Relaxed structures: Au2HgSn

Hydrostatic pressure was applied to Au2HgSn. The atoms and the lattice relaxed at each pressure.

Au2HgSn (P-6m2), at 0.5 GPa, relaxed in LDA (VASP):
{"group": "P-6m2", "cell": {"a": 4.246, "c": 16.594}, "sites": [["Au", "2i", "2/3", "1/3", 0.082], ["Au", "2i", "2/3", "1/3", 0.2474], ["Au", "2i", "2/3", "1/3", 0.4151], ["Hg", "1a", 0, 0, 0], ["Hg", "2h", "1/3", "2/3", 0.1645], ["Sn", "1d", "1/3", "2/3", 0.5], ["Sn", "2g", 0, 0, 0.3313]]}

Au2HgSn (P-6m2), at 1 GPa, relaxed in LDA (VASP):
{"group": "P-6m2", "cell": {"a": 4.238, "c": 16.581}, "sites": [["Au", "2i", "2/3", "1/3", 0.082], ["Au", "2i", "2/3", "1/3", 0.2475], ["Au", "2i", "2/3", "1/3", 0.4152], ["Hg", "1a", 0, 0, 0], ["Hg", "2h", "1/3", "2/3", 0.1645], ["Sn", "1d", "1/3", "2/3", 0.5], ["Sn", "2g", 0, 0, 0.3313]]}

Au2HgSn (P-6m2), at 2 GPa, relaxed in LDA (VASP):
{"group": "P-6m2", "cell": {"a": 4.221, "c": 16.553}, "sites": [["Au", "2i", "2/3", "1/3", 0.082], ["Au", "2i", "2/3", "1/3", 0.2476], ["Au", "2i", "2/3", "1/3", 0.4152], ["Hg", "1a", 0, 0, 0], ["Hg", "2h", "1/3", "2/3", 0.1645], ["Sn", "1d", "1/3", "2/3", 0.5], ["Sn", "2g", 0, 0, 0.3312]]}
